Relaxed structures: BaIr

In BaIr, every Ir atom was replaced by Ru or Au. Each began in the structure of BaIr, and the atoms and the lattice relaxed within its symmetry.

BaIr (P63/mmc), relaxed in LDA (Quantum ESPRESSO):
{"group": "P6_3/mmc", "cell": {"a": 5.234, "c": 4.81}, "sites": [["Ba", "2c", "1/3", "2/3", 0.25], ["Ir", "2a", 0, 0, 0]]}

BaIr (P63/mmc), relaxed in LAK (VASP):
{"group": "P6_3/mmc", "cell": {"a": 5.469, "c": 4.909}, "sites": [["Ba", "2c", "1/3", "2/3", 0.25], ["Ir", "2a", 0, 0, 0]]}

BaIr (P63/mmc), relaxed in TM (VASP):
{"group": "P6_3/mmc", "cell": {"a": 5.303, "c": 4.85}, "sites": [["Ba", "2c", "1/3", "2/3", 0.25], ["Ir", "2a", 0, 0, 0]]}

BaRu (P63/mmc), unstable to distortion according to a learned potential, relaxed in r2SCAN (our DFT code) (doubtful: two programs disagree under PBEsol):
{"group": "P6_3/mmc", "cell": {"a": 5.412, "c": 4.69}, "sites": [["Ba", "2c", "1/3", "2/3", 0.25], ["Ru", "2a", 0, 0, 0]]}

BaRu (P63/mmc), unstable to distortion according to a learned potential, relaxed in PBEsol (our DFT code) (doubtful: two programs disagree under PBEsol):
{"group": "P6_3/mmc", "cell": {"a": 5.303, "c": 4.673}, "sites": [["Ba", "2c", "1/3", "2/3", 0.25], ["Ru", "2a", 0, 0, 0]]}

BaRu (P63/mmc), unstable to distortion according to a learned potential, relaxed in LDA (Quantum ESPRESSO):
{"group": "P6_3/mmc", "cell": {"a": 5.263, "c": 4.642}, "sites": [["Ba", "2c", "1/3", "2/3", 0.25], ["Ru", "2a", 0, 0, 0]]}

BaRu (P63/mmc), unstable to distortion according to a learned potential, relaxed in LAK (VASP):
{"group": "P6_3/mmc", "cell": {"a": 5.571, "c": 4.751}, "sites": [["Ba", "2c", "1/3", "2/3", 0.25], ["Ru", "2a", 0, 0, 0]]}

BaRu (P63/mmc), unstable to distortion according to a learned potential, relaxed in TM (VASP):
{"group": "P6_3/mmc", "cell": {"a": 5.346, "c": 4.719}, "sites": [["Ba", "2c", "1/3", "2/3", 0.25], ["Ru", "2a", 0, 0, 0]]}

BaAu (P63/mmc), relaxed in PBEsol (our DFT code):
{"group": "P6_3/mmc", "cell": {"a": 5.293, "c": 5.484}, "sites": [["Au", "2a", 0, 0, 0], ["Ba", "2c", "1/3", "2/3", 0.25]]}

BaAu (P63/mmc), relaxed in LDA (Quantum ESPRESSO):
{"group": "P6_3/mmc", "cell": {"a": 5.236, "c": 5.423}, "sites": [["Au", "2a", 0, 0, 0], ["Ba", "2c", "1/3", "2/3", 0.25]]}

BaAu (P63/mmc), relaxed in TM (VASP):
{"group": "P6_3/mmc", "cell": {"a": 5.342, "c": 5.489}, "sites": [["Au", "2a", 0, 0, 0], ["Ba", "2c", "1/3", "2/3", 0.25]]}

BaAu (P63/mmc), held on the lattice of BaIr, relaxed in r2SCAN (our DFT code):
{"group": "P6_3/mmc", "cell": {"a": 5.369, "c": 4.853}, "sites": [["Au", "2a", 0, 0, 0], ["Ba", "2c", "1/3", "2/3", 0.25]]}

BaAu (P63/mmc), held on the lattice of BaIr, relaxed in PBEsol (our DFT code):
{"group": "P6_3/mmc", "cell": {"a": 5.267, "c": 4.844}, "sites": [["Au", "2a", 0, 0, 0], ["Ba", "2c", "1/3", "2/3", 0.25]]}

BaAu (P63/mmc), held on the lattice of BaIr, relaxed in LDA (Quantum ESPRESSO):
{"group": "P6_3/mmc", "cell": {"a": 5.233, "c": 4.81}, "sites": [["Au", "2a", 0, 0, 0], ["Ba", "2c", "1/3", "2/3", 0.25]]}

BaAu (P63/mmc), held on the lattice of BaIr, relaxed in LAK (VASP):
{"group": "P6_3/mmc", "cell": {"a": 5.469, "c": 4.909}, "sites": [["Au", "2a", 0, 0, 0], ["Ba", "2c", "1/3", "2/3", 0.25]]}

BaAu (P63/mmc), held on the lattice of BaIr, relaxed in TM (VASP):
{"group": "P6_3/mmc", "cell": {"a": 5.303, "c": 4.85}, "sites": [["Au", "2a", 0, 0, 0], ["Ba", "2c", "1/3", "2/3", 0.25]]}
